Crystal record: Ba2ScCoO5 (Imma)

The starting structure is that of Sr2ScGaO5 (Ima2), with Ga replaced by Co, and Sr replaced by Ba.

Method
VASP relaxed the atoms and the lattice in PBE+U, with PBE PAW potentials (O, Sc_sv, Co, Ba_sv_GW), a 520 eV cutoff, Gaussian smearing of 0.05 eV, U = 3.32 eV on Co d and 4×4×4 k-points along the computed cell's own vectors. r2SCAN was run once at that geometry, with no U, from the same starting spins. The spins are collinear and spin–orbit coupling is left out, so no moment has an orbital part. An atom's moment is the part within a sphere round it, so the atoms' moments needn't add up to the cell's. In a test, such moments on V to Ni lay typically 0.2 to 0.4 μB from measured ordered moments. In a test, a search of spin orders like the one below ended with antiparallel spins for three in four known antiferromagnets, and with parallel ones for seven in eight ferromagnets.

Computing times, on virtual CPUs of a shared server
Method | k-points | Work | Runs | Total CPU time
PBE+U (VASP) | 4×4×4 | 1 cell of 18 atoms, relaxed | 31 | 18 h
r2SCAN (VASP) | 4×4×4 | 1 cell of 18 atoms, fixed geometry | 1 | 1.8 h
A total includes any relaxation, mostly from another method's geometry, and further runs for band edges, spin states, other properties or references, whose cells and meshes can differ.

The PBE+U formation energy is against the pure elements, each relaxed by the same method but with no U on Co. It includes the fitted corrections of Wang et al. (2021) that the Materials Project uses: −0.687 eV for each O and −1.638 eV for each Co. In a test on known compounds, such values lay typically 0.05 eV per atom from measured enthalpies, and over 0.18 in one case of ten. It doesn't show whether the crystal is stable against other compounds.

Structure
The crystal is orthorhombic (Imma). Its 18-atom cell in JSON:
{"lattice_angstrom": [[0.0, 0.0, 5.9437], [0.0, 6.0182, 0.0], [-7.7988, 3.0091, 2.9718]], "species": ["O", "O", "O", "O", "O", "O", "O", "O", "O", "O", "Sc", "Sc", "Co", "Co", "Ba", "Ba", "Ba", "Ba"], "fractional": [[0.2721, 0.7603, 0.9793], [0.2514, 0.2397, 0.0207], [0.7514, 0.2397, 0.0207], [0.7721, 0.7603, 0.9793], [0.3702, 0.4154, 0.2831], [0.6533, 0.5846, 0.7169], [0.1533, 0.1985, 0.7169], [0.8702, 0.8015, 0.2831], [0.5117, 0.0, 0.5], [0.0117, 0.0, 0.5], [0.5117, 0.5, 0.0], [0.0117, 0.0, 0.0], [0.7617, 0.8018, 0.5], [0.2617, 0.1982, 0.5], [0.8918, 0.3769, 0.2398], [0.1316, 0.6231, 0.7602], [0.6316, 0.1167, 0.7602], [0.3918, 0.8833, 0.2398]]}

Spin moments in μB, in the same order of atoms:
PBE+U: 0.00 0.00 0.00 0.00 −0.21 0.21 −0.21 0.21 0.00 0.00 0.00 0.00 2.84 −2.84 0.00 0.00 0.00 0.00
r2SCAN: 0.00 0.00 0.00 0.00 −0.24 0.24 −0.24 0.24 0.00 0.00 0.00 0.00 2.77 −2.77 0.00 0.00 0.00 0.00

Results
Net spin moment of the 18-atom cell: PBE+U gives 0.00 μB, r2SCAN gives 0.00 μB
Formation energy: PBE+U gives −2.901 eV/atom
Volume: PBE+U gives 15.50 Å³ per atom

In PBE+U the state given has antiparallel spins that cancel, and a gap at the computed k-points. Its spins started with sizes of 4 μB on Co. The crystal was first relaxed from a start with parallel spins, and one other pattern of signs was then tried at that geometry. That lay 138 meV per atom of Co below the first state, so it was relaxed in its turn and is the one given. The first had parallel spins, with a net moment of 8.00 μB for this cell. An order that wasn't tried may lie lower. The relaxation kept the symmetry of the atoms and their starting spins. Any distortions of under 0.02 Å were then averaged out. The crystal started in the space group Ima2 and ended in Imma. That change may belong to this one state at 0 K, and need not be seen in a sample.